Relaxed structures: RuB

Films of RuB with (10-10) faces were cut to different thicknesses. Each has the bulk's composition, and bare surfaces. The in-plane lattice was held at the bulk's, and all atoms relaxed.

RuB (P63/mmc), relaxed in r2SCAN:
{"group": "P6_3/mmc", "cell": {"a": 2.855, "c": 5.744}, "sites": [["B", "2c", "1/3", "2/3", 0.25], ["Ru", "2a", 0, 0, 0]]}

RuB (P63/mmc), relaxed in PBEsol:
{"group": "P6_3/mmc", "cell": {"a": 2.837, "c": 5.734}, "sites": [["B", "2c", "1/3", "2/3", 0.25], ["Ru", "2a", 0, 0, 0]]}

The (10-10) surface of RuB (P63/mmc), 4.9 Å film, relaxed in r2SCAN:
8
Lattice="2.855 0 0 0 5.7437 0 0 0 17.0938" pbc="T T F"
B 0 1.436 6.713
Ru 1.427 0.037 7.367
Ru 1.427 2.835 7.367
B 0 4.308 8.128
B 1.427 1.436 8.966
Ru 0 2.909 9.727
Ru 0 5.706 9.727
B 1.427 4.308 10.381

The (10-10) surface of RuB (P63/mmc), 4.9 Å film, relaxed in PBEsol:
8
Lattice="2.8367 0 0 0 5.7344 0 0 0 17.0938" pbc="T T F"
B 0 1.434 6.719
Ru 1.418 0.033 7.372
Ru 1.418 2.834 7.372
B 0 4.301 8.133
B 1.418 1.434 8.96
Ru 0 2.9 9.721
Ru 0 5.702 9.721
B 1.418 4.301 10.375

The (10-10) surface of RuB (P63/mmc), 7.4 Å film, relaxed in r2SCAN:
12
Lattice="2.855 0 0 0 5.7437 0 0 0 19.5501" pbc="T T F"
B 0 1.436 6.747
Ru 1.427 0.027 7.37
Ru 1.427 2.844 7.37
B 0 4.308 8.062
B 1.427 1.436 8.918
Ru 0 0 9.775
Ru 0 2.872 9.775
B 1.427 4.308 10.632
B 0 1.436 11.488
Ru 1.427 2.899 12.18
Ru 1.427 5.716 12.18
B 0 4.308 12.803

The (10-10) surface of RuB (P63/mmc), 7.4 Å film, relaxed in PBEsol:
12
Lattice="2.8367 0 0 0 5.7344 0 0 0 19.5501" pbc="T T F"
B 0 1.434 6.758
Ru 1.418 0.023 7.383
Ru 1.418 2.844 7.383
B 0 4.301 8.08
B 1.418 1.434 8.922
Ru 0 0 9.775
Ru 0 2.867 9.775
B 1.418 4.301 10.628
B 0 1.434 11.47
Ru 1.418 2.89 12.167
Ru 1.418 5.712 12.167
B 0 4.301 12.792

The (10-10) surface of RuB (P63/mmc), 9.8 Å film, relaxed in r2SCAN:
16
Lattice="2.855 0 0 0 5.7437 0 0 0 22.0064" pbc="T T F"
B 0 1.436 6.733
Ru 1.427 0.03 7.358
Ru 1.427 2.842 7.358
B 0 4.308 8.033
B 1.427 1.436 8.892
Ru 0 2.877 9.799
Ru 0 5.739 9.799
B 1.427 4.308 10.589
B 0 1.436 11.418
Ru 1.427 0.005 12.208
Ru 1.427 2.867 12.208
B 0 4.308 13.114
B 1.427 1.436 13.973
Ru 0 2.901 14.648
Ru 0 5.714 14.648
B 1.427 4.308 15.273

The (10-10) surface of RuB (P63/mmc), 9.8 Å film, relaxed in PBEsol:
16
Lattice="2.8367 0 0 0 5.7344 0 0 0 22.0064" pbc="T T F"
B 0 1.434 6.748
Ru 1.418 0.026 7.381
Ru 1.418 2.841 7.381
B 0 4.301 8.06
B 1.418 1.434 8.908
Ru 0 2.872 9.803
Ru 0 5.729 9.803
B 1.418 4.301 10.592
B 0 1.434 11.414
Ru 1.418 0.005 12.204
Ru 1.418 2.862 12.204
B 0 4.301 13.099
B 1.418 1.434 13.946
Ru 0 2.893 14.625
Ru 0 5.708 14.625
B 1.418 4.301 15.259

The (10-10) surface of RuB (P63/mmc), 12.3 Å film, relaxed in r2SCAN:
20
Lattice="2.855 0 0 0 5.7437 0 0 0 24.4627" pbc="T T F"
B 0 1.436 6.713
Ru 1.427 0.031 7.353
Ru 1.427 2.841 7.353
B 0 4.308 8.009
B 1.427 1.436 8.886
Ru 0 2.877 9.791
Ru 0 5.738 9.791
B 1.427 4.308 10.569
B 0 1.436 11.391
Ru 1.427 0 12.231
Ru 1.427 2.872 12.231
B 0 4.308 13.072
B 1.427 1.436 13.894
Ru 0 0.005 14.671
Ru 0 2.867 14.671
B 1.427 4.308 15.577
B 0 1.436 16.453
Ru 1.427 2.903 17.109
Ru 1.427 5.713 17.109
B 0 4.308 17.749

The (10-10) surface of RuB (P63/mmc), 12.3 Å film, relaxed in PBEsol:
20
Lattice="2.8367 0 0 0 5.7344 0 0 0 24.4627" pbc="T T F"
B 0 1.434 6.74
Ru 1.418 0.027 7.383
Ru 1.418 2.84 7.383
B 0 4.301 8.047
B 1.418 1.434 8.908
Ru 0 2.873 9.803
Ru 0 5.729 9.803
B 1.418 4.301 10.581
B 0 1.434 11.397
Ru 1.418 0 12.231
Ru 1.418 2.867 12.231
B 0 4.301 13.065
B 1.418 1.434 13.882
Ru 0 0.006 14.66
Ru 0 2.862 14.66
B 1.418 4.301 15.555
B 0 1.434 16.416
Ru 1.418 2.894 17.079
Ru 1.418 5.707 17.079
B 0 4.301 17.723
